Orthorhombic YSc5N6 from first principles

The starting structure is that of ScN (Fm-3m), with 1/6 of the Sc replaced by Y in one ordered arrangement.

Method
Structure relaxed by r2SCAN in the program VASP. Relaxed separately: PBEsol (Quantum ESPRESSO) and the machine-learned potential PET-MAD-S 1.6.

Computing times, on virtual CPUs of a shared AMD EPYC server
Method | k-points | One run
r2SCAN (VASP) | 8×8×7 | not given
r2SCAN (GPAW) | 8×8×7 | 2.3 h on 8 CPUs
PBEsol (Quantum ESPRESSO) | 8×8×7 | not given
PET-MAD-S 1.6 | n/a | under 1 s on 1 CPU
One run is the wall time to compute the 12-atom cell from scratch, at fixed geometry with those k-points, plus any analysis of its bands, orbitals and charges, which differs between methods.

The density of states is a broadened average over interpolated bands, and can be 20% or more from the value at the Fermi level itself.

Structure
data_YSc5N6
_symmetry_space_group_name_H-M 'Cmmm'
_symmetry_Int_Tables_number 65
_cell_length_a 4.591
_cell_length_b 13.722
_cell_length_c 4.59
_cell_angle_alpha 90
_cell_angle_beta 90
_cell_angle_gamma 90
loop_
_atom_site_label
_atom_site_fract_x
_atom_site_fract_y
_atom_site_fract_z
N1 0 0.3277 0.5
N2 0 0 0.5
N3 0 0.1668 0
N4 0 0.5 0
Sc1 0 0 0
Sc2 0 0.3309 0
Sc3 0 0.1685 0.5
Y1 0 0.5 0.5

Properties
Property | r2SCAN | PBEsol | PET-MAD-S 1.6
Band gap (eV) | 0.35 | 0.00 | n/a
Formation energy (eV/atom) | −2.138 | −2.022 | −2.142
Volume per atom (Å³) | 12.05 | 11.71 | 11.88
Bulk modulus (GPa) | n/a | n/a | 184
Density of states within 0.4 eV of E_F (states/eV per atom) | n/a | 0.05 | n/a

In r2SCAN the gap is nearly direct; the valence edge is mainly N p; the conduction edge is mainly Sc d.

Stability
At 0 K, PET-MAD-S 1.6 finds no imaginary vibration in a supercell of 24 atoms.